Orthorhombic Ge3CO8 from first principles

Ge3CO8 was derived from Si3CO8 (Cmmm; itself made from SiO2 by substitution) by replacing Si by Ge.

The geometry is from PBEsol (GPAW, 800 eV cutoff) under symmetry constraints. Single-point runs followed with the hybrid HSE06@PBE (GPAW) and r2SCAN (VASP). Values from the machine-learned potential SevenNet-l3i5 follow a separate relaxation.

Computing times, on virtual CPUs of a shared server
Method | k-points | One run
PBEsol (GPAW) | 6×6×5 | 2.1 min on 2 CPUs
r2SCAN (VASP) | 6×6×5 | not given
HSE06@PBE (GPAW) | 3×3×3 | 84 s on 2 CPUs
SevenNet-l3i5 | n/a | under 1 s on 1 CPU
One run is the wall time to compute the 12-atom cell from scratch, at fixed geometry with those k-points, plus any analysis of its bands, orbitals and charges, which differs between methods.

A machine-learned potential finds that this structure, once disturbed, distorts and gains at least 413 meV per atom. The formation energy's elemental references include diamond-cubic C.

Property | Method and value
Band gap (eV) | PBEsol gives 0.74, HSE06@PBE gives 2.59, r2SCAN gives 1.22
Formation energy (eV/atom) | PBEsol gives −1.055, SevenNet-l3i5 gives −0.931
Volume per atom (Å³) | PBEsol gives 8.78, SevenNet-l3i5 gives 9.54
Harmonic-mean electron mass (m_e) | PBEsol gives 0.237
Harmonic-mean hole mass (m_e) | PBEsol gives 1.48

In PBEsol the gap is direct; the valence edge is mainly O p; the conduction edge is mainly O s and Ge s.

At 0 K, SevenNet-l3i5 finds it unstable, with imaginary vibration at the zone centre (down to 401i cm⁻¹).

The crystal is orthorhombic (Cmmm). Its primitive cell in extended XYZ format, in Å:
12
Lattice="3.1225 -3.0864 0 3.1225 3.0864 0 0 0 5.4655" pbc="T T T"
C 3.123 0 2.733
O 3.123 1.099 3.932
O 1.195 0 0
O 3.123 -1.099 3.932
O 5.05 0 0
O 3.123 1.099 1.533
O 1.284 0 2.733
O 3.123 -1.099 1.533
O 4.961 0 2.733
Ge 3.123 0 0
Ge 0 0 4.04
Ge 0 0 1.425

Ge has 6 O at 1.83 to 1.99 Å; C has 6 O at 1.63 to 1.84 Å.